Relaxed structures: Cd2Sn2PSb3

In Cd2Sn2PSb3, one Sn atom in 8 was replaced by In or Pb. All runs used one cell of 32 atoms, in which the atoms and the lattice relaxed.

Cd2Sn2PSb3 (C2), relaxed in r2SCAN+rVV10:
{"group": "C2", "cell": {"a": 13.948, "b": 6.412, "c": 6.344, "beta": 116.22}, "sites": [["Cd", "4c", 0.1145, 0.9996, 0.8412], ["P", "2b", 0, 0.2407, 0.5], ["Sb", "2a", 0, 0.7259, 0], ["Sb", "4c", 0.2496, 0.725, 0.7578], ["Sn", "4c", 0.1211, 0.4634, 0.3846]]}

In substituting for Sn in Cd2Sn2PSb3 (C2), 1 in 8, relaxed in r2SCAN:
32
Lattice="-2.7918 6.39 5.6835 -2.8135 -6.4217 5.7087 14.0941 0.0234 0.0861" pbc="T T T"
Cd 12.031 -0.01 0.956
Sb 2.876 1.453 1.426
In 7.618 -0.236 2.234
P 5.603 -1.672 2.897
P 12.682 1.559 2.905
Sn 10.663 -3.429 3.572
Sn 3.608 -0.252 3.558
Sn 10.662 2.993 3.592
Sb 1.356 -1.756 4.348
Sb 1.436 4.625 4.328
Sb 8.472 1.421 4.366
Cd 6.261 -3.195 4.836
Cd -0.799 -0.015 4.772
Cd 6.358 3.209 4.859
Sb 4.263 -4.973 5.743
Sb 4.263 1.455 5.74
Sb -2.749 4.656 5.684
Sb 11.254 -1.747 5.787
Cd 2.214 -3.22 6.61
Cd 2.168 3.173 6.649
Cd 9.205 0.039 6.689
Sb 7.092 -1.768 7.141
Sb 0.031 1.4 7.067
Sb 7.101 4.661 7.163
Sn -2.187 -3.451 7.897
Sn 4.871 -0.238 7.943
Sn -2.17 2.954 7.886
P 2.854 -1.689 8.593
P -4.178 1.509 8.569
Sn 0.829 -0.234 9.231
Sb 5.634 1.445 10.076
Cd -3.487 -0.02 10.52

In substituting for Sn in Cd2Sn2PSb3 (C2), 1 in 8, relaxed in PBEsol:
32
Lattice="-2.7639 6.3391 5.6371 -2.7871 -6.3725 5.6635 14.0016 0.025 0.107" pbc="T T T"
Cd 11.958 -0.01 0.975
Sb 2.875 1.439 1.399
In 7.577 -0.234 2.231
P 5.575 -1.669 2.882
P 12.602 1.535 2.899
Sn 3.583 -0.249 3.542
Sn 10.588 -3.401 3.564
Sn 10.59 2.968 3.583
Sb 1.34 -1.747 4.34
Sb 1.424 4.58 4.32
Sb 8.408 1.401 4.365
Cd -0.793 -0.013 4.724
Cd 6.226 -3.165 4.802
Cd 6.322 3.189 4.823
Sb -2.718 4.637 5.635
Sb 4.249 -4.919 5.714
Sb 4.247 1.464 5.704
Sb 11.183 -1.711 5.761
Cd 2.213 -3.191 6.573
Cd 2.166 3.146 6.613
Cd 9.156 0.045 6.668
Sb 0.054 1.378 6.995
Sb 7.07 -1.759 7.079
Sb 7.07 4.624 7.101
Sn -2.155 -3.425 7.831
Sn -2.135 2.93 7.822
Sn 4.857 -0.237 7.89
P 2.849 -1.692 8.534
P -4.138 1.486 8.503
Sn 0.833 -0.236 9.169
Sb 5.598 1.428 10.033
Cd -3.448 -0.017 10.429

In substituting for Sn in Cd2Sn2PSb3 (C2), 1 in 8, relaxed in r2SCAN+rVV10:
32
Lattice="-2.7754 6.356 5.6504 -2.7971 -6.3896 5.6777 14.0216 0.0234 0.0905" pbc="T T T"
Cd 11.973 -0.013 0.958
Sb 2.867 1.444 1.415
In 7.581 -0.235 2.226
P 5.573 -1.662 2.883
P 12.617 1.553 2.89
Sn 3.584 -0.25 3.544
Sn 10.605 -3.413 3.556
Sn 10.604 2.978 3.576
Sb 1.344 -1.75 4.333
Sb 1.43 4.596 4.31
Sb 8.427 1.41 4.351
Cd -0.801 -0.016 4.738
Cd 6.232 -3.176 4.807
Cd 6.324 3.193 4.829
Sb 4.248 -4.945 5.715
Sb 4.244 1.452 5.711
Sb -2.729 4.636 5.651
Sb 11.194 -1.735 5.759
Cd 2.21 -3.206 6.577
Cd 2.16 3.153 6.617
Cd 9.162 0.037 6.663
Sb 0.035 1.385 7.021
Sb 7.061 -1.762 7.099
Sb 7.066 4.635 7.12
Sn -2.152 2.937 7.841
Sn -2.169 -3.434 7.85
Sn 4.851 -0.237 7.901
P 2.842 -1.683 8.546
P -4.153 1.5 8.523
Sn 0.826 -0.235 9.182
Sb 5.605 1.434 10.029
Cd -3.463 -0.021 10.458

Pb substituting for Sn in Cd2Sn2PSb3 (C2), 1 in 8, relaxed in r2SCAN:
32
Lattice="-2.8237 6.4599 5.7345 -2.8256 -6.4628 5.7368 14.0557 0.0021 0.0139" pbc="T T T"
Cd 12.013 0.019 0.91
Sb 2.836 1.453 1.419
Pb 7.665 -0.235 2.209
P 5.551 -1.713 2.887
P 12.641 1.569 2.876
Sn 10.638 -3.486 3.545
Sn 10.631 3.02 3.547
Sn 3.568 -0.247 3.552
Sb 1.337 -1.774 4.349
Sb 1.385 4.678 4.342
Sb 8.429 1.497 4.402
Cd 6.253 -3.231 4.833
Cd -0.797 -0.003 4.812
Cd 6.255 3.227 4.824
Sb 4.175 -4.969 5.692
Sb 11.22 -1.782 5.747
Sb 4.201 1.455 5.745
Sb -2.804 4.696 5.744
Cd 2.126 -3.222 6.649
Cd 2.126 3.211 6.647
Cd 9.174 -0.004 6.675
Sb 7.034 -1.776 7.138
Sb -0.013 1.442 7.111
Sb 7.116 4.64 7.118
Sn -2.211 -3.464 7.943
Sn -2.214 2.99 7.945
Sn 4.818 -0.234 7.95
P 2.79 -1.672 8.607
P -4.216 1.533 8.624
Sn 0.761 -0.231 9.25
Sb 5.572 1.462 10.081
Cd -3.557 -0.007 10.587

Pb substituting for Sn in Cd2Sn2PSb3 (C2), 1 in 8, relaxed in PBEsol:
32
Lattice="-2.7941 6.4112 5.6886 -2.7964 -6.4143 5.691 13.9553 0.0025 0.0364" pbc="T T T"
Cd 11.93 0.025 0.935
Sb 2.83 1.434 1.391
Pb 7.627 -0.235 2.196
P 5.524 -1.707 2.872
P 12.555 1.548 2.876
Sn 10.56 -3.459 3.54
Sn 3.544 -0.245 3.536
Sn 10.553 2.998 3.545
Sb 1.325 -1.769 4.341
Sb 1.37 4.633 4.335
Sb 8.362 1.475 4.401
Cd 6.214 -3.203 4.796
Cd -0.783 0 4.763
Cd 6.214 3.202 4.784
Sb 4.152 -4.909 5.662
Sb 11.149 -1.746 5.723
Sb 4.178 1.465 5.711
Sb -2.775 4.682 5.7
Cd 2.12 -3.193 6.621
Cd 2.121 3.188 6.618
Cd 9.121 -0.002 6.654
Sb 0.009 1.423 7.04
Sb 7.008 -1.771 7.076
Sb 7.094 4.595 7.052
Sn -2.176 -3.437 7.877
Sn 4.804 -0.232 7.897
Sn -2.18 2.967 7.882
P 2.783 -1.668 8.551
P -4.174 1.509 8.556
Sn 0.762 -0.228 9.192
Sb 5.535 1.444 10.039
Cd -3.515 -0.005 10.492

Pb substituting for Sn in Cd2Sn2PSb3 (C2), 1 in 8, relaxed in r2SCAN+rVV10:
32
Lattice="-2.807 6.4257 5.7013 -2.8092 -6.4295 5.7045 13.9785 0.0025 0.0163" pbc="T T T"
Cd 11.949 0.019 0.913
Sb 2.823 1.442 1.406
Pb 7.63 -0.234 2.195
P 5.524 -1.701 2.871
P 12.571 1.564 2.862
Sn 10.576 -3.468 3.528
Sn 3.546 -0.246 3.535
Sn 10.569 3.007 3.531
Sb 1.328 -1.768 4.332
Sb 1.378 4.649 4.324
Sb 8.381 1.484 4.384
Cd 6.22 -3.214 4.801
Cd -0.795 -0.004 4.777
Cd 6.217 3.208 4.789
Sb 4.153 -4.937 5.663
Sb 11.159 -1.768 5.717
Sb 4.179 1.452 5.714
Sb -2.787 4.679 5.712
Cd 2.116 -3.206 6.619
Cd 9.127 -0.006 6.645
Cd 2.116 3.192 6.617
Sb 6.998 -1.77 7.093
Sb -0.011 1.431 7.064
Sb 7.082 4.61 7.07
Sn -2.194 -3.446 7.896
Sn 4.796 -0.233 7.905
Sn -2.198 2.975 7.898
P 2.776 -1.661 8.56
P -4.192 1.524 8.576
Sn 0.755 -0.229 9.2
Sb 5.54 1.45 10.032
Cd -3.535 -0.008 10.522
